Relaxed structures: MnAl2Ge

Superlattices of MnAl2Ge and MnAl2Ga were built with (0001) interfaces. Each has n planes of Ge and then n of Ga, and n was varied. Indices refer to the conventional cell of the ordered crystal (P63/mmc). Each stands free: its atoms and lattice relaxed, so the two kinds of layer share one in-plane lattice. The two pure crystals are given unstrained, in the same structure.

Mn2Al4GaGe (P-6m2), 1 + 1 superlattice, spin-polarized, unstable to distortion according to a learned potential, relaxed in r2SCAN (GPAW) (doubtful):
{"group": "P-6m2", "cell": {"a": 4.134, "c": 7.982}, "sites": [["Al", "2h", "1/3", "2/3", 0.3291], ["Al", "2i", "2/3", "1/3", 0.178], ["Ga", "1a", 0, 0, 0], ["Ge", "1b", 0, 0, 0.5], ["Mn", "1c", "1/3", "2/3", 0], ["Mn", "1f", "2/3", "1/3", 0.5]]}

Mn2Al4GaGe (P-3m1), 2 + 2 superlattice, spin-polarized, relaxed in r2SCAN (GPAW) (doubtful):
{"group": "P-3m1", "cell": {"a": 4.13, "c": 15.909}, "sites": [["Al", "2d", "1/3", "2/3", 0.0385], ["Al", "2d", "1/3", "2/3", 0.2155], ["Al", "2d", "1/3", "2/3", 0.5371], ["Al", "2d", "1/3", "2/3", 0.7089], ["Ga", "2c", 0, 0, 0.1267], ["Ge", "2c", 0, 0, 0.3758], ["Mn", "2d", "1/3", "2/3", 0.3753], ["Mn", "2d", "1/3", "2/3", 0.8747]]}

MnAl2Ga (P63/mmc), spin-polarized, relaxed in r2SCAN (GPAW) (doubtful):
{"group": "P6_3/mmc", "cell": {"a": 4.176, "c": 7.933}, "sites": [["Al", "4f", "1/3", "2/3", 0.5754], ["Ga", "2b", 0, 0, 0.25], ["Mn", "2c", "1/3", "2/3", 0.25]]}
